Relaxed structures: CdSnZn2O4

In CdSnZn2O4, every Zn atom was replaced by Mg or Cu. Each began in the structure of CdSnZn2O4, and the atoms and the lattice relaxed within its symmetry.

CdSnZn2O4 (Pmm2), unstable to distortion according to a learned potential, relaxed in PBEsol (VASP):
{"group": "Pmm2", "cell": {"a": 5.595, "b": 5.671, "c": 3.998}, "sites": [["Cd", "1d", 0.5, 0.5, 0.2355], ["O", "4i", 0.245, 0.245, 0.9987], ["Sn", "1b", 0, 0.5, 0.7539], ["Zn", "1a", 0, 0, 0.0853], ["Zn", "1c", 0.5, 0, 0.9305]]}

CdSnMg2O4 (Pmm2), unstable to distortion according to a learned potential, relaxed in r2SCAN (VASP):
{"group": "Pmm2", "cell": {"a": 5.608, "b": 5.641, "c": 4.328}, "sites": [["Cd", "1d", 0.5, 0.5, 0.2017], ["Mg", "1a", 0, 0, 0.0836], ["Mg", "1c", 0.5, 0, 0.9372], ["O", "4i", 0.2438, 0.2424, 0.9986], ["Sn", "1b", 0, 0.5, 0.7832]]}

CdSnMg2O4 (Pmm2), unstable to distortion according to a learned potential, relaxed in PBEsol (VASP):
{"group": "Pmm2", "cell": {"a": 5.629, "b": 5.653, "c": 4.185}, "sites": [["Cd", "1d", 0.5, 0.5, 0.2017], ["Mg", "1a", 0, 0, 0.0927], ["Mg", "1c", 0.5, 0, 0.9321], ["O", "4i", 0.244, 0.2422, 0.9994], ["Sn", "1b", 0, 0.5, 0.7761]]}

CdSnCu2O4 (Pmm2), spin-polarized, unstable to distortion according to a learned potential, relaxed in r2SCAN (VASP):
{"group": "Pmm2", "cell": {"a": 5.448, "b": 5.562, "c": 3.988}, "sites": [["Cd", "1d", 0.5, 0.5, 0.2781], ["Cu", "1a", 0, 0, 0.0493], ["Cu", "1c", 0.5, 0, 0.9421], ["O", "4i", 0.2464, 0.2444, 0.9961], ["Sn", "1b", 0, 0.5, 0.7462]]}

CdSnCu2O4 (Pmm2), spin-polarized, unstable to distortion according to a learned potential, relaxed in PBEsol (VASP) (doubtful):
{"group": "Pmm2", "cell": {"a": 5.423, "b": 5.555, "c": 3.889}, "sites": [["Cd", "1d", 0.5, 0.5, 0.289], ["Cu", "1a", 0, 0, 0.0496], ["Cu", "1c", 0.5, 0, 0.938], ["O", "4i", 0.2441, 0.241, 0.9986], ["Sn", "1b", 0, 0.5, 0.729]]}
